Orthorhombic Pb3SnSeS3 from first principles

Pb3SnSeS3 was built from Pb3SnSeTe3 (Pmm2; itself made from PbTe by substitution) by replacing Te by S.

Structure relaxed by HSE06 in the program VASP. Relaxed separately: r2SCAN (VASP), the machine-learned potential MACE-MPA-0 and MS-B86bl (VASP).

Computing times, on virtual CPUs of a shared Intel Xeon server
Method | k-points | One run
HSE06 (VASP) | 4×3×2 | 4.4 min on 16 CPUs
r2SCAN (VASP) | 6×4×3 | 4.8 min on 1 CPU
MS-B86bl (VASP) | 6×4×3 | 3.2 min on 2 CPUs
SCAN (VASP) | 6×4×3 | 2.1 min on 1 CPU
TPSSh (VASP) | 3×3×2 | 2.8 min on 8 CPUs
MACE-MPA-0 | n/a | under 1 s on 1 CPU
One run is the wall time to compute the 8-atom cell from scratch, at fixed geometry with those k-points, plus any analysis of its bands, orbitals and charges, which differs between methods. Semilocal runs correct the energies, forces and stresses of HSE06 (VASP) for a coarse k-mesh, and a single run's time leaves them out.

Spin-orbit coupling is left out of the properties listed below, though the crystal holds Pb. The formation energy's elemental references include the S8 molecule. MS-B86bl is a meta-GGA “made simple”, meant for molecules on metals. MS-B86bl typically makes a semiconductor's gap 0.8 eV too narrow. The HSE06 k-mesh is coarse, which can put its gap about 0.05 eV off.

Orthorhombic, Pmm2 (No. 25), with a = 4.219 Å, b = 5.990 Å, c = 8.498 Å
Se 1d (1/2, 1/2, 0.746)
Sn 1b (0, 1/2, 0.014)
S 1a (0, 0, 0.999), 1a (0, 0, 0.495), 1d (1/2, 1/2, 0.233)
Pb 1b (0, 1/2, 0.500), 1c (1/2, 0, 0.255), 1c (1/2, 0, 0.758)

Sn has 4 S at 2.81 to 3.00 and 2 Se at 3.10 Å.

Band gap (eV): HSE06 gives 0.28, r2SCAN gives 0.13, MS-B86bl gives 0.10
Formation energy (eV/atom): HSE06 gives −0.504, r2SCAN gives −0.597, MACE-MPA-0 gives −0.512, MS-B86bl gives −0.397
Volume per atom (Å³): HSE06 gives 26.84, r2SCAN gives 26.98, MACE-MPA-0 gives 27.55, MS-B86bl gives 27.25

The HSE06 gap is so narrow that the bands may be crossed or inverted.

The polar vibrations of monochalcogenides of Ge, Sn or Pb are sensitive to the pseudopotential, the basis and, with a narrow gap or none, the k-mesh. Under one functional, two programs can differ on them by tens of cm⁻¹, and even on whether the cell is stable, so a difference between methods needn't come from the functional. At 0 K, PBEsol in the program VASP finds it unstable, with imaginary vibration at the zone centre (down to 85i cm⁻¹).